Computed properties of VHfSSe3 (Pm)

This crystal was modelled from VPtSSe3 (Pm; itself made from PtSe2 by substitution) by replacing Pt by Hf.

Method
PBE+D3(BJ): plane-wave DFT (GPAW), gave the structure
r2SCAN+rVV10: meta-GGA DFT (VASP), at the PBE+D3(BJ) geometry
LDA: plane-wave DFT (Quantum ESPRESSO), at the PBE+D3(BJ) geometry

Computing times, on virtual CPUs of a shared server
Method | k-points | One run
PBE+D3(BJ) (GPAW) | 7×11×7 | 3.6 min on 8 CPUs
LDA (Quantum ESPRESSO) | 7×11×7 | not given
r2SCAN+rVV10 (VASP) | 7×11×7 | not given
One run is the wall time to compute the 6-atom cell from scratch, at fixed geometry with those k-points, plus any analysis of its bands, orbitals and charges, which differs between methods.

The density of states is a broadened average over interpolated bands, and can be 20% or more from the value at the Fermi level itself. The formation energy's elemental references include the S8 molecule. Bulk VHfSSe3 was computed with parallel spins. At its relaxed geometry under PBE+D3(BJ), one antiparallel start ends about 40 meV per magnetic atom higher, and no other order was tried.

Properties
Property | PBE+D3(BJ) | r2SCAN+rVV10 | LDA
Formation energy (eV/atom) | −1.029 | n/a | n/a
Spin moment per atom (μB) | 0.19 | 0.19 | 0.17
Volume per atom (Å³) | 20.87 | n/a | n/a
Density of states at E_F (states/eV per atom) | 0.45 | 0.33 | 0.52

It has no band gap in PBE+D3(BJ), and the states at the Fermi level are mainly V d.

Structure
The crystal is monoclinic (Pm). Its primitive cell in POSCAR format:
VHfSSe3
1.0
5.8807 0 -0.0009
0 3.499 0
-0.0063 0 6.0851
S V Se Hf
1 1 3 1
Direct
0.7604 0.5 0.8488
0.9911 0 0.9958
0.7197 0 0.3188
0.2588 0.5 0.1525
0.2761 0 0.6789
0.9939 0.5 0.5053